Relaxed structures: ZrTi4V2N7

Biaxial strain was applied to ZrTi4V2N7 in the (0001) plane. Positive strain is tensile. The atoms and the rest of the lattice relaxed, so that the only stress is the imposed one.

ZrTi4V2N7 (R3m), -1% biaxial strain in the (0001) plane, relaxed in PBE:
{"group": "R3m", "cell": {"a": 2.983, "c": 52.103}, "sites": [["N", "3a", 0, 0, 0.0731], ["N", "3a", 0, 0, 0.2094], ["N", "3a", 0, 0, 0.3594], ["N", "3a", 0, 0, 0.4962], ["N", "3a", 0, 0, 0.6454], ["N", "3a", 0, 0, 0.7846], ["N", "3a", 0, 0, 0.932], ["Ti", "3a", 0, 0, 0.0021], ["Ti", "3a", 0, 0, 0.2883], ["Ti", "3a", 0, 0, 0.7167], ["Ti", "3a", 0, 0, 0.8529], ["V", "3a", 0, 0, 0.1411], ["V", "3a", 0, 0, 0.4282], ["Zr", "3a", 0, 0, 0.5708]]}

ZrTi4V2N7 (R3m), +1% biaxial strain in the (0001) plane, relaxed in PBE:
{"group": "R3m", "cell": {"a": 3.044, "c": 51.317}, "sites": [["N", "3a", 0, 0, 0.0732], ["N", "3a", 0, 0, 0.2097], ["N", "3a", 0, 0, 0.3594], ["N", "3a", 0, 0, 0.4962], ["N", "3a", 0, 0, 0.6453], ["N", "3a", 0, 0, 0.7847], ["N", "3a", 0, 0, 0.9316], ["Ti", "3a", 0, 0, 0.002], ["Ti", "3a", 0, 0, 0.2882], ["Ti", "3a", 0, 0, 0.7168], ["Ti", "3a", 0, 0, 0.8527], ["V", "3a", 0, 0, 0.141], ["V", "3a", 0, 0, 0.4284], ["Zr", "3a", 0, 0, 0.5708]]}

ZrTi4V2N7 (R3m), +2% biaxial strain in the (0001) plane, relaxed in PBE:
{"group": "R3m", "cell": {"a": 3.074, "c": 50.897}, "sites": [["N", "3a", 0, 0, 0.0733], ["N", "3a", 0, 0, 0.2098], ["N", "3a", 0, 0, 0.3595], ["N", "3a", 0, 0, 0.4961], ["N", "3a", 0, 0, 0.6453], ["N", "3a", 0, 0, 0.7847], ["N", "3a", 0, 0, 0.9314], ["Ti", "3a", 0, 0, 0.002], ["Ti", "3a", 0, 0, 0.2882], ["Ti", "3a", 0, 0, 0.7168], ["Ti", "3a", 0, 0, 0.8527], ["V", "3a", 0, 0, 0.1408], ["V", "3a", 0, 0, 0.4287], ["Zr", "3a", 0, 0, 0.5707]]}

ZrTi4V2N7 (R3m), +2% biaxial strain in the (0001) plane, other dimensions held, relaxed in PBE:
{"group": "R3m", "cell": {"a": 3.074, "c": 51.715}, "sites": [["N", "3a", 0, 0, 0.0732], ["N", "3a", 0, 0, 0.2099], ["N", "3a", 0, 0, 0.3594], ["N", "3a", 0, 0, 0.4963], ["N", "3a", 0, 0, 0.6453], ["N", "3a", 0, 0, 0.7847], ["N", "3a", 0, 0, 0.9314], ["Ti", "3a", 0, 0, 0.0019], ["Ti", "3a", 0, 0, 0.2882], ["Ti", "3a", 0, 0, 0.7168], ["Ti", "3a", 0, 0, 0.8527], ["V", "3a", 0, 0, 0.1411], ["V", "3a", 0, 0, 0.4283], ["Zr", "3a", 0, 0, 0.5708]]}
